Relaxed structures: InGaAlP3

In InGaAlP3, one In atom in 4 was replaced by Sc, Cd or Sn. All runs used one cell of 24 atoms, in which the atoms and the lattice relaxed.

Sc substituting for In in InGaAlP3 (P3m1), 1 in 4, relaxed in PBEsol (VASP):
{"group": "P3m1", "cell": {"a": 7.867, "c": 9.793}, "sites": [["Al", "1c", "2/3", "1/3", 0.6711], ["Al", "3d", 0.1676, 0.3351, 0.6753], ["Ga", "1b", "1/3", "2/3", 0.9975], ["Ga", "3d", 0.3343, 0.1671, 0.9907], ["In", "3d", 0.5016, 0.0032, 0.3335], ["P", "1a", 0, 0, 0.608], ["P", "1b", "1/3", "2/3", 0.2365], ["P", "1c", "2/3", "1/3", 0.9131], ["P", "3d", 0.0001, 0.5001, 0.5948], ["P", "3d", 0.168, 0.336, 0.9171], ["P", "3d", 0.3238, 0.1619, 0.2308], ["Sc", "1a", 0, 0, 0.3472]]}

Cd substituting for In in InGaAlP3 (P3m1), 1 in 4, spin-polarized, relaxed in PBEsol (VASP):
{"group": "P3m1", "cell": {"a": 7.858, "c": 9.777}, "sites": [["Al", "1c", "2/3", "1/3", 0.6712], ["Al", "3d", 0.1661, 0.3321, 0.6736], ["Cd", "1a", 0, 0, 0.3467], ["Ga", "1b", "1/3", "2/3", 0.9951], ["Ga", "3d", 0.3341, 0.167, 0.9929], ["In", "3d", 0.5015, 0.0029, 0.3355], ["P", "1a", 0, 0, 0.6015], ["P", "1b", "1/3", "2/3", 0.235], ["P", "1c", "2/3", "1/3", 0.9135], ["P", "3d", 0.0004, 0.5002, 0.5954], ["P", "3d", 0.1674, 0.3348, 0.9163], ["P", "3d", 0.3284, 0.1642, 0.2319]]}

Sn substituting for In in InGaAlP3 (P3m1), 1 in 4, relaxed in PBEsol (VASP):
{"group": "P3m1", "cell": {"a": 7.931, "c": 9.696}, "sites": [["Al", "1c", "2/3", "1/3", 0.6754], ["Al", "3d", 0.1674, 0.3348, 0.6735], ["Ga", "1b", "1/3", "2/3", 0.9895], ["Ga", "3d", 0.3323, 0.1661, 0.9887], ["In", "3d", 0.0041, 0.502, 0.3385], ["P", "1a", 0, 0, 0.5981], ["P", "1b", "1/3", "2/3", 0.2328], ["P", "1c", "2/3", "1/3", 0.9196], ["P", "3d", 0.1663, 0.3326, 0.917], ["P", "3d", 0.3374, 0.1687, 0.2337], ["P", "3d", 0.5002, 0.0005, 0.5996], ["Sn", "1a", 0, 0, 0.3313]]}
